Relaxed structures: Mg4MnO5

Biaxial strain was applied to Mg4MnO5 in the (001) plane. Positive strain is tensile. The atoms and the rest of the lattice relaxed, so that the only stress is the imposed one.

Mg4MnO5 (I4/mmm), -2% biaxial strain in the (001) plane, spin-polarized, relaxed in PBEsol (VASP):
{"group": "I4/mmm", "cell": {"a": 2.935, "c": 21.746}, "sites": [["Mg", "4e", 0, 0, 0.1025], ["Mg", "4e", 0, 0, 0.2987], ["Mn", "2b", 0, 0, 0.5], ["O", "2a", 0, 0, 0], ["O", "4e", 0, 0, 0.201], ["O", "4e", 0, 0, 0.3962]]}

Mg4MnO5 (I4/mmm), -1% biaxial strain in the (001) plane, spin-polarized, relaxed in PBEsol (VASP):
{"group": "I4/mmm", "cell": {"a": 2.965, "c": 21.562}, "sites": [["Mg", "4e", 0, 0, 0.1022], ["Mg", "4e", 0, 0, 0.2988], ["Mn", "2b", 0, 0, 0.5], ["O", "2a", 0, 0, 0], ["O", "4e", 0, 0, 0.2009], ["O", "4e", 0, 0, 0.3964]]}

Mg4MnO5 (I4/mmm), +1% biaxial strain in the (001) plane, spin-polarized, relaxed in PBEsol (VASP):
{"group": "I4/mmm", "cell": {"a": 3.025, "c": 21.237}, "sites": [["Mg", "4e", 0, 0, 0.1017], ["Mg", "4e", 0, 0, 0.2989], ["Mn", "2b", 0, 0, 0.5], ["O", "2a", 0, 0, 0], ["O", "4e", 0, 0, 0.2007], ["O", "4e", 0, 0, 0.3968]]}

Mg4MnO5 (I4/mmm), +2% biaxial strain in the (001) plane, spin-polarized, relaxed in PBEsol (VASP):
{"group": "I4/mmm", "cell": {"a": 3.054, "c": 21.087}, "sites": [["Mg", "4e", 0, 0, 0.1015], ["Mg", "4e", 0, 0, 0.2989], ["Mn", "2b", 0, 0, 0.5], ["O", "2a", 0, 0, 0], ["O", "4e", 0, 0, 0.2006], ["O", "4e", 0, 0, 0.397]]}

Mg4MnO5 (I4/mmm), +2% biaxial strain in the (001) plane, other dimensions held, spin-polarized, relaxed in PBEsol (VASP):
{"group": "I4/mmm", "cell": {"a": 3.054, "c": 21.396}, "sites": [["Mg", "4e", 0, 0, 0.1018], ["Mg", "4e", 0, 0, 0.2989], ["Mn", "2b", 0, 0, 0.5], ["O", "2a", 0, 0, 0], ["O", "4e", 0, 0, 0.2007], ["O", "4e", 0, 0, 0.3968]]}
